Relaxed structures: Ta2W2CN3

In Ta2W2CN3, every W atom was replaced by Ti or V. Each began in the structure of Ta2W2CN3, and the atoms and the lattice relaxed within its symmetry.

Ta2W2CN3 (P3m1), relaxed in r2SCAN (our DFT code):
{"group": "P3m1", "cell": {"a": 2.924, "c": 11.424}, "sites": [["C", "1a", 0, 0, 0.2417], ["N", "1a", 0, 0, 0.5037], ["N", "1a", 0, 0, 0.756], ["N", "1a", 0, 0, 0.9973], ["Ta", "1b", "1/3", "2/3", 0.3732], ["Ta", "1b", "1/3", "2/3", 0.6273], ["W", "1b", "1/3", "2/3", 0.1242], ["W", "1b", "1/3", "2/3", 0.8765]]}

Ta2W2CN3 (P3m1), relaxed in SCAN (VASP):
{"group": "P3m1", "cell": {"a": 2.916, "c": 11.406}, "sites": [["C", "1a", 0, 0, 0.2421], ["N", "1a", 0, 0, 0.5036], ["N", "1a", 0, 0, 0.7559], ["N", "1a", 0, 0, 0.9973], ["Ta", "1b", "1/3", "2/3", 0.373], ["Ta", "1b", "1/3", "2/3", 0.6272], ["W", "1b", "1/3", "2/3", 0.1245], ["W", "1b", "1/3", "2/3", 0.8764]]}

Ta2Ti2CN3 (P3m1), spin-polarized, relaxed in PBEsol (our DFT code):
{"group": "P3m1", "cell": {"a": 2.933, "c": 11.081}, "sites": [["C", "1a", 0, 0, 0.2445], ["N", "1a", 0, 0, 0.5033], ["N", "1a", 0, 0, 0.7545], ["N", "1a", 0, 0, 0.9965], ["Ta", "1b", "1/3", "2/3", 0.3694], ["Ta", "1b", "1/3", "2/3", 0.6301], ["Ti", "1b", "1/3", "2/3", 0.121], ["Ti", "1b", "1/3", "2/3", 0.8808]]}

Ta2Ti2CN3 (P3m1), spin-polarized, relaxed in SCAN (VASP):
{"group": "P3m1", "cell": {"a": 2.942, "c": 11.162}, "sites": [["C", "1a", 0, 0, 0.2461], ["N", "1a", 0, 0, 0.5032], ["N", "1a", 0, 0, 0.7529], ["N", "1a", 0, 0, 0.9966], ["Ta", "1b", "1/3", "2/3", 0.3693], ["Ta", "1b", "1/3", "2/3", 0.6291], ["Ti", "1b", "1/3", "2/3", 0.1226], ["Ti", "1b", "1/3", "2/3", 0.8802]]}

Ta2V2CN3 (P3m1), relaxed in r2SCAN (our DFT code):
{"group": "P3m1", "cell": {"a": 2.876, "c": 11.026}, "sites": [["C", "1a", 0, 0, 0.2348], ["N", "1a", 0, 0, 0.5026], ["N", "1a", 0, 0, 0.7629], ["N", "1a", 0, 0, 0.9967], ["Ta", "1b", "1/3", "2/3", 0.3676], ["Ta", "1b", "1/3", "2/3", 0.6328], ["V", "1b", "1/3", "2/3", 0.1198], ["V", "1b", "1/3", "2/3", 0.8828]]}

Ta2V2CN3 (P3m1), relaxed in PBEsol (our DFT code):
{"group": "P3m1", "cell": {"a": 2.86, "c": 10.976}, "sites": [["C", "1a", 0, 0, 0.2349], ["N", "1a", 0, 0, 0.5027], ["N", "1a", 0, 0, 0.7634], ["N", "1a", 0, 0, 0.9969], ["Ta", "1b", "1/3", "2/3", 0.3676], ["Ta", "1b", "1/3", "2/3", 0.6329], ["V", "1b", "1/3", "2/3", 0.119], ["V", "1b", "1/3", "2/3", 0.8826]]}

Ta2V2CN3 (P3m1), relaxed in SCAN (VASP):
{"group": "P3m1", "cell": {"a": 2.869, "c": 11.015}, "sites": [["C", "1a", 0, 0, 0.2356], ["N", "1a", 0, 0, 0.5023], ["N", "1a", 0, 0, 0.7623], ["N", "1a", 0, 0, 0.9968], ["Ta", "1b", "1/3", "2/3", 0.3674], ["Ta", "1b", "1/3", "2/3", 0.6323], ["V", "1b", "1/3", "2/3", 0.1206], ["V", "1b", "1/3", "2/3", 0.8826]]}

Ta2Ti2CN3 (P3m1), held on the lattice of Ta2W2CN3, spin-polarized, relaxed in r2SCAN (our DFT code):
{"group": "P3m1", "cell": {"a": 2.924, "c": 11.423}, "sites": [["C", "1a", 0, 0, 0.2454], ["N", "1a", 0, 0, 0.503], ["N", "1a", 0, 0, 0.7531], ["N", "1a", 0, 0, 0.9961], ["Ta", "1b", "1/3", "2/3", 0.3697], ["Ta", "1b", "1/3", "2/3", 0.6294], ["Ti", "1b", "1/3", "2/3", 0.1229], ["Ti", "1b", "1/3", "2/3", 0.8804]]}

Ta2Ti2CN3 (P3m1), held on the lattice of Ta2W2CN3, spin-polarized, relaxed in PBEsol (our DFT code):
{"group": "P3m1", "cell": {"a": 2.911, "c": 11.378}, "sites": [["C", "1a", 0, 0, 0.2448], ["N", "1a", 0, 0, 0.5032], ["N", "1a", 0, 0, 0.7539], ["N", "1a", 0, 0, 0.9963], ["Ta", "1b", "1/3", "2/3", 0.3697], ["Ta", "1b", "1/3", "2/3", 0.6298], ["Ti", "1b", "1/3", "2/3", 0.1218], ["Ti", "1b", "1/3", "2/3", 0.8806]]}

Ta2Ti2CN3 (P3m1), held on the lattice of Ta2W2CN3, spin-polarized, relaxed in SCAN (VASP):
{"group": "P3m1", "cell": {"a": 2.916, "c": 11.405}, "sites": [["C", "1a", 0, 0, 0.246], ["N", "1a", 0, 0, 0.5029], ["N", "1a", 0, 0, 0.7528], ["N", "1a", 0, 0, 0.9964], ["Ta", "1b", "1/3", "2/3", 0.3694], ["Ta", "1b", "1/3", "2/3", 0.629], ["Ti", "1b", "1/3", "2/3", 0.1232], ["Ti", "1b", "1/3", "2/3", 0.8803]]}
